Crystal record: Sc2PBi (P63/mmc)

The starting structure is a calculated one, made by putting other elements into a structure from the Materials Project or the Crystallography Open Database and relaxing it with the learned potential PET-OMat.

Structure relaxed by r2SCAN in our DFT code. Also run on that structure: the hybrid HSE06 (our DFT code). Relaxed separately: PBEsol (our DFT code) and the machine-learned potential PET-OMat-S.

Computing times, on virtual CPUs of a shared AMD EPYC server
Method | k-points | One run
r2SCAN (our DFT code) | 12×12×3 | 46 s on 1 CPU
r2SCAN (VASP) | 12×12×3 | not given
PBEsol (our DFT code) | 12×12×3 | 34 s on 1 CPU
r2SCAN+SOC (our DFT code) | 12×12×3 | 88 s on 1 CPU
HSE06 (our DFT code) | 11×11×3 | 1.9 min on 8 CPUs
HSEsol+SOC (our DFT code) | 7×7×2 | 3.5 min on 8 CPUs
PET-OMat-S | n/a | under 1 s on 1 CPU
One run is the wall time to compute the 8-atom cell from scratch, at fixed geometry with those k-points, plus any analysis of its bands, orbitals and charges, which differs between methods.

The formation energy's elemental references include orthorhombic P. HSE06 tends to make a metal's bands too wide and its moments too large, so a GGA is often nearer to measurement. The density of states is a broadened average over interpolated bands, and can be 20% or more from the value at the Fermi level itself.

The crystal is hexagonal (P63/mmc). Its primitive cell in extended XYZ format, in Å:
8
Lattice="3.9246 0 0 -1.9623 3.3988 0 0 0 13.5707" pbc="T T T"
P 0 0 0
P 0 0 6.785
Sc 0 2.266 8.212
Sc 1.962 1.133 5.358
Sc 1.962 1.133 1.427
Sc 0 2.266 12.144
Bi 0 2.266 3.393
Bi 1.962 1.133 10.178

At 0 K, PBEsol finds no imaginary vibration at the zone centre.

Property | r2SCAN | HSE06 | PBEsol | PET-OMat-S
Formation energy (eV/atom) | −1.259 | n/a | −1.148 | −1.077
Volume per atom (Å³) | 22.63 | n/a | 21.65 | 22.55
Bulk modulus (GPa) | n/a | n/a | 82 | 73
Density of states at E_F (states/eV per atom) | 0.43 | 0.34 | 0.66 | n/a
Shear modulus (GPa) | n/a | n/a | 24 | 30
Highest phonon at Γ (cm⁻¹) | n/a | n/a | 337 | 321

It has no band gap in r2SCAN, and the states at the Fermi level are mainly Sc d and Bi p. It has none in HSE06 either.